Relaxed structures: ZrAuZnSn

In ZrAuZnSn, every Zn atom was replaced by Cu or In. Each began in the structure of ZrAuZnSn, and the atoms and the lattice relaxed within its symmetry.

ZrAuZnSn (Pmmm), relaxed in PBEsol (our DFT code):
{"group": "Pmmm", "cell": {"a": 4.1, "b": 4.187, "c": 4.31}, "sites": [["Au", "1g", 0, 0.5, 0.5], ["Sn", "1f", 0.5, 0.5, 0], ["Zn", "1d", 0.5, 0, 0.5], ["Zr", "1a", 0, 0, 0]]}

ZrAuZnSn (Pmmm), relaxed in MS1 (VASP):
{"group": "Pmmm", "cell": {"a": 4.128, "b": 4.2, "c": 4.287}, "sites": [["Au", "1g", 0, 0.5, 0.5], ["Sn", "1f", 0.5, 0.5, 0], ["Zn", "1d", 0.5, 0, 0.5], ["Zr", "1a", 0, 0, 0]]}

ZrAuZnSn (Pmmm), relaxed in SCAN (GPAW):
{"group": "Pmmm", "cell": {"a": 4.138, "b": 4.183, "c": 4.293}, "sites": [["Au", "1g", 0, 0.5, 0.5], ["Sn", "1f", 0.5, 0.5, 0], ["Zn", "1d", 0.5, 0, 0.5], ["Zr", "1a", 0, 0, 0]]}

ZrAuCuSn (Pmmm), relaxed in PBEsol (our DFT code):
{"group": "Pmmm", "cell": {"a": 4.103, "b": 4.165, "c": 4.193}, "sites": [["Au", "1d", 0.5, 0, 0.5], ["Cu", "1g", 0, 0.5, 0.5], ["Sn", "1f", 0.5, 0.5, 0], ["Zr", "1a", 0, 0, 0]]}

ZrAuCuSn (Pmmm), relaxed in SCAN (GPAW):
{"group": "Pmmm", "cell": {"a": 4.11, "b": 4.183, "c": 4.199}, "sites": [["Au", "1f", 0.5, 0.5, 0], ["Cu", "1g", 0, 0.5, 0.5], ["Sn", "1d", 0.5, 0, 0.5], ["Zr", "1a", 0, 0, 0]]}

ZrAuInSn (Pmmm), relaxed in MS1 (VASP):
{"group": "Pmmm", "cell": {"a": 4.157, "b": 4.346, "c": 4.537}, "sites": [["Au", "1g", 0, 0.5, 0.5], ["In", "1d", 0.5, 0, 0.5], ["Sn", "1f", 0.5, 0.5, 0], ["Zr", "1a", 0, 0, 0]]}

ZrAuInSn (Pmmm), relaxed in SCAN (GPAW):
{"group": "Pmmm", "cell": {"a": 4.153, "b": 4.318, "c": 4.562}, "sites": [["Au", "1g", 0, 0.5, 0.5], ["In", "1d", 0.5, 0, 0.5], ["Sn", "1f", 0.5, 0.5, 0], ["Zr", "1a", 0, 0, 0]]}
